Computed properties of Nb2Mn3Pd (P63/mmc)

This crystal was derived from Nb2Mn3Pt (P63/mmc) by replacing Pt by Pd.

How was it computed?
Structure relaxed by r2SCAN in our DFT code. Relaxed separately: the hybrid HSE06 (our DFT code) and PBEsol (our DFT code).

Computing times, on virtual CPUs of a shared AMD EPYC server
Method | k-points | One run
r2SCAN (our DFT code) | 8×8×4 | 51 s on 1 CPU
r2SCAN (VASP) | 8×8×4 | not given
PBEsol (our DFT code) | 8×8×4 | 21 s on 1 CPU
r2SCAN-L (VASP) | 8×8×4 | not given
r2SCAN (our DFT code, second run) | 8×8×4 | 36 s on 1 CPU
HSE06 (our DFT code) | 8×8×4 | 49 s on 8 CPUs
HISS (our DFT code) | 8×8×4 | 50 s on 8 CPUs
One run is the wall time to compute the 12-atom cell from scratch, at fixed geometry with those k-points, plus any analysis of its bands, orbitals and charges, which differs between methods.

The properties listed below are for a state with no moment on Mn. The formation energy's elemental references include antiferromagnetic fcc Mn. HSE06 tends to make a metal's bands too wide and its moments too large, so a GGA is often nearer to measurement. The density of states is a broadened average over interpolated bands, and can be 20% or more from the value at the Fermi level itself.

Where are the atoms?
data_Nb2Mn3Pd
_symmetry_space_group_name_H-M 'P63/mmc'
_symmetry_Int_Tables_number 194
_cell_length_a 4.764
_cell_length_b 4.764
_cell_length_c 8.33
_cell_angle_alpha 90
_cell_angle_beta 90
_cell_angle_gamma 120
loop_
_atom_site_label
_atom_site_fract_x
_atom_site_fract_y
_atom_site_fract_z
Mn1 0.3542 0.1771 0.25
Nb1 0.3333 0.6667 0.0738
Pd1 0 0 0

What does the calculation predict?
Formation energy (eV/atom): r2SCAN gives 0.064, HSE06 gives 0.798, PBEsol gives −0.187
Volume per atom (Å³): r2SCAN gives 13.64, HSE06 gives 13.63, PBEsol gives 13.40
Bulk modulus (GPa): PBEsol gives 254
Density of states within 0.4 eV of E_F (states/eV per atom): r2SCAN gives 0.88, HSE06 gives 0.60, PBEsol gives 0.99
Shear modulus (GPa): PBEsol gives 104
Debye temperature from elasticity (K): PBEsol gives 466

It has no band gap in r2SCAN, and the states at the Fermi level are mainly Mn d and Nb d. It has none in HSE06 or HISS either. The machine-learned potential PET-OMat-S disagrees on the shear modulus, giving 67 GPa.

What is known of its stability?
At 0 K, PBEsol finds no imaginary vibration at the zone centre. In r2SCAN it is unstable against its elements.